Relaxed structures: InGa2Al3N6

Films of InGa2Al3N6 with (010) faces were cut to different thicknesses. Each has the bulk's composition, and bare surfaces. Indices refer to the conventional cell of the ordered crystal (Cm). On the hexagonal axes of the simpler crystal in which Al and Ga aren't told apart, (010) is of the type {10-10}. The in-plane lattice was held at the bulk's, and all atoms relaxed.

InGa2Al3N6 (Cm), relaxed in PBEsol (Quantum ESPRESSO):
{"group": "Cm", "cell": {"a": 5.551, "b": 9.602, "c": 5.17, "beta": 90.05}, "sites": [["Al", "2a", 0.3243, 0, 0.4997], ["Al", "4b", 0.1672, 0.1656, 0.9967], ["Ga", "4b", 0.3388, 0.3286, 0.4992], ["In", "2a", 0.1641, 0.5, 0.9946], ["N", "2a", 0.1591, 0.5, 0.4148], ["N", "2a", 0.2979, 0, 0.8649], ["N", "4b", 0.1708, 0.1627, 0.3658], ["N", "4b", 0.3504, 0.3161, 0.8763]]}

The (010) surface of InGa2Al3N6 (Cm), 4.8 Å film, relaxed in PBEsol (Quantum ESPRESSO):
12
Lattice="5.1703 -0.0001 0 -0.0049 5.5515 0 0 0 16.5299" pbc="T T F"
N 0.689 3.646 6.465
N 3.328 1.808 6.732
Al 5.103 2.048 6.838
Ga 2.485 3.461 6.804
Al 2.642 0.942 8.265
N 0.742 1.121 8.265
In 0.046 4.667 8.265
N 3.062 4.652 8.265
Al 5.103 2.048 9.692
Ga 2.485 3.461 9.726
N 3.328 1.808 9.798
N 0.689 3.646 10.065

The (010) surface of InGa2Al3N6 (Cm), 9.6 Å film, relaxed in PBEsol (Quantum ESPRESSO):
24
Lattice="5.1703 -0.0001 0 -0.0049 5.5515 0 0 0 21.3298" pbc="T T F"
N 0.684 3.639 6.444
N 3.325 1.841 6.778
Ga 2.468 3.479 6.85
Al 5.098 2.055 6.864
Al 2.612 0.953 8.245
N 0.724 1.116 8.248
In 0.027 4.66 8.193
N 3.043 4.663 8.273
N 3.285 1.803 9.839
Al 0.025 1.843 9.871
Ga 2.595 3.648 9.923
N 0.643 3.609 10.008
N 0.645 0.833 11.322
Ga 2.598 0.873 11.407
Al 0.023 4.618 11.459
N 3.283 4.578 11.491
In 0.029 1.884 13.137
N 3.045 1.888 13.057
Al 2.61 3.728 13.084
N 0.722 3.892 13.082
Ga 2.471 0.703 14.48
Al 5.095 4.831 14.466
N 3.323 4.617 14.551
N 0.687 0.863 14.886

The (010) surface of InGa2Al3N6 (Cm), 14.4 Å film, relaxed in PBEsol (Quantum ESPRESSO):
36
Lattice="5.1703 -0.0001 0 -0.0049 5.5515 0 0 0 26.1298" pbc="T T F"
N 0.683 3.646 6.441
N 3.324 1.849 6.782
Al 5.097 2.061 6.856
Ga 2.466 3.485 6.855
Al 2.61 0.959 8.249
N 0.722 1.119 8.238
In 0.024 4.664 8.191
N 3.04 4.67 8.282
N 3.281 1.809 9.844
Al 0.02 1.846 9.855
Ga 2.591 3.654 9.931
N 0.637 3.611 10.003
N 0.645 0.823 11.294
Ga 2.595 0.882 11.424
Al 0.02 4.613 11.464
N 3.281 4.591 11.508
In 0.031 1.854 13.065
N 3.029 1.88 13.065
Al 2.587 3.737 13.065
N 0.699 3.891 13.065
N 3.281 4.591 14.622
Ga 2.595 0.882 14.706
Al 0.02 4.613 14.666
N 0.645 0.823 14.836
N 0.637 3.611 16.126
Ga 2.591 3.654 16.199
Al 0.02 1.846 16.275
N 3.281 1.809 16.286
N 3.04 4.67 17.847
Al 2.61 0.959 17.88
N 0.722 1.119 17.892
In 0.024 4.664 17.938
N 3.324 1.849 19.348
Al 5.097 2.061 19.273
Ga 2.466 3.485 19.274
N 0.683 3.646 19.689
